Computed properties of Ba3SrSn4O12 (Im-3m)

Ba3SrSn4O12 was derived from PbZrO3 (Amm2) by replacing Zr by Sn, then replacing Pb by Ba, then replacing 25% of the Ba by Sr in an ordered pattern.

We optimised the atoms and lattice with plane-wave PBEsol in VASP, keeping the symmetry. For comparison we relaxed it with the machine-learned potential SevenNet-l3i5.

Computing times, on virtual CPUs of a shared server
Method | k-points | One run
PBEsol (VASP) | 4×4×4 | 3.7 min on 1 CPU
SevenNet-l3i5 | n/a | 1.1 s on 1 CPU
One run is the wall time to compute the 20-atom cell from scratch, at fixed geometry with those k-points, plus any analysis of its bands, orbitals and charges, which differs between methods.

data_Ba3SrSn4O12
_symmetry_space_group_name_H-M 'Im-3m'
_symmetry_Int_Tables_number 229
_cell_length_a 8.234
_cell_length_b 8.234
_cell_length_c 8.234
_cell_angle_alpha 90
_cell_angle_beta 90
_cell_angle_gamma 90
loop_
_atom_site_label
_atom_site_fract_x
_atom_site_fract_y
_atom_site_fract_z
O1 0 0.2476 0.2476
Sn1 0.25 0.25 0.25
Sr1 0 0 0
Ba1 0 0 0.5

Sn has 6 O at 2.06 Å.

Property | Method and value
Band gap (eV) | PBEsol gives 0.84
Formation energy (eV/atom) | PBEsol gives −2.309, SevenNet-l3i5 gives −2.181
Volume per atom (Å³) | PBEsol gives 13.96, SevenNet-l3i5 gives 14.49

In PBEsol the gap is indirect; the valence edge is mainly O p; the conduction edge is mainly Sn s and O s. Local-orbital PBE in the program CP2K disagrees on the band gap, giving 0.02 eV.

The measured lattice constant a is 4.098 Å (Sales et al., 2014; one of 2 reports; on samples of about this composition whose sites are disordered), while PBEsol gives 4.117 Å for the parent's cell size.

At 0 K, PBEsol finds a vibration that is very soft or unstable.